Cubic BaSr3Sn4O12 from first principles

BaSr3Sn4O12 was derived from PbZrO3 (Amm2) by replacing Zr by Sn, then replacing Pb by Ba, then replacing 75% of the Ba by Sr in an ordered pattern.

How was it computed?
Structure relaxed by PBEsol in the program VASP. Relaxed separately: the machine-learned potential SevenNet-l3i5.

Computing times, on virtual CPUs of a shared server
Method | k-points | One run
PBEsol (VASP) | 4×4×4 | 3.8 min on 1 CPU
SevenNet-l3i5 | n/a | 1 s on 1 CPU
One run is the wall time to compute the 20-atom cell from scratch, at fixed geometry with those k-points, plus any analysis of its bands, orbitals and charges, which differs between methods.

A machine-learned potential finds that this structure, once disturbed, distorts and gains at least 28 meV per atom.

Where are the atoms?
The crystal is cubic (Im-3m). Its primitive cell in POSCAR format:
BaSr3Sn4O12
1.0
5.772 4.0814 0
5.772 -4.0814 0
0 -4.0814 -5.772
O Sn Sr Ba
12 4 3 1
Direct
0.7368 0.9943 0.2475
0.7368 0.4893 0.7525
0.2418 0.9843 0.7525
0.2418 0.4893 0.2475
0.4943 0.2368 0.7525
0.4843 0.7418 0.2475
0.9893 0.2368 0.2475
0.9893 0.7418 0.7525
0.7368 0.7418 0.995
0.7368 0.2368 0.5
0.2418 0.7418 0.5
0.2418 0.2368 0.005
0.4893 0.9893 0
0.4893 0.4893 0.5
0.9893 0.9893 0.5
0.9893 0.4893 0
0.4893 0.4893 0
0.4893 0.9893 0.5
0.9893 0.9893 0
0.9893 0.4893 0.5

What does the calculation predict?
Property | PBEsol | SevenNet-l3i5
Band gap (eV) | 1.15 | n/a
Formation energy (eV/atom) | −2.306 | −2.175
Volume per atom (Å³) | 13.60 | 14.10

In PBEsol the gap is indirect; the valence edge is mainly O p; the conduction edge is mainly Sn s and O s. Local-orbital PBE in the program CP2K disagrees on the band gap, giving 0.33 eV.

What has been measured?
A sample of this composition has been made, with a cell that fits Pnma (Sales et al., 2014).

What is known of its stability?
At 0 K, PBEsol finds a vibration that is very soft or unstable.